Orthorhombic LaAuZn2Al from first principles

This crystal was modelled from LaPdZn2Al (Imm2) by replacing Pd by Au.

r2SCAN: meta-GGA DFT (our DFT code), gave the structure
PBEsol: plane-wave DFT (our DFT code), relaxed for itself

Computing times, on virtual CPUs of a shared AMD EPYC server
Method | k-points | One run
r2SCAN (our DFT code) | 10×10×10 | 92 s on 1 CPU
r2SCAN (VASP) | 10×10×10 | not given
PBEsol (our DFT code) | 10×10×10 | 59 s on 1 CPU
r2SCAN+D3(BJ) (our DFT code) | 10×10×10 | 38 s on 1 CPU
OFR2 (VASP) | 10×10×10 | not given
HSE06 (our DFT code) | 8×8×8 | 67 s on 6 CPUs
HSE12s (our DFT code) | 8×8×8 | 50 s on 6 CPUs
One run is the wall time to compute the 5-atom cell from scratch, at fixed geometry with those k-points, plus any analysis of its bands, orbitals and charges, which differs between methods.

The plasma energy is the unscreened one, from the bands' slopes on the Fermi surface, which was sampled on a fine grid of its own, and not on the k-mesh. It is not the plasmon's energy, which is shifted by transitions between bands. Among metals that have been measured, Drude fits to optical data mostly come within 10% of such values for simple and noble metals. They are up to about 40% lower for transition metals and their compounds, and lower still for strongly correlated ones. The mean over directions is a root mean square. Spin-orbit coupling can matter with Au: in tests on metals with 5d elements, it lowered the plasma energy by 5% typically and 17% at most. The product ρλ of resistivity and mean free path follows from the Fermi surface alone, which was sampled on a fine grid of its own, and not on the k-mesh. It assumes one mean free path λ for all electrons, and gives neither ρ nor λ by itself. The smaller it is, the less resistivity a thin film's or wire's surfaces add. As a guide to real films it is rough: among metals that have been measured, fits to resistivity against thickness match it for some, and are larger for most, at times tenfold. The mean over directions is a harmonic one. Spin-orbit coupling can matter with Au: in tests on W and Pt, it raised ρλ by 10 to 25%.

Orthorhombic, Imm2 (No. 44), with a = 4.301 Å, b = 4.311 Å, c = 10.931 Å
Al 2b (0, 1/2, 0.2502)
Zn 2a (0, 0, 0.3819), 2b (1/2, 0, 0.2570)
Au 2a (0, 0, 0.6185)
La 2a (0, 0, 0.9966)

Method | Formation energy (eV/atom) | Volume per atom (Å³) | Drude plasma energy (mean over directions), in eV | Resistivity times mean free path, ρλ (mean over directions), in 10⁻¹⁶ Ω m²
r2SCAN | −0.579 | 20.27 | 4.78 | 13.7
PBEsol | −0.520 | 19.77 | 4.70 | 13.0

It has no band gap in r2SCAN. It has none in HSE06 or HSE12s either.

At 0 K, PBEsol finds no imaginary vibration in a supercell of 320 atoms.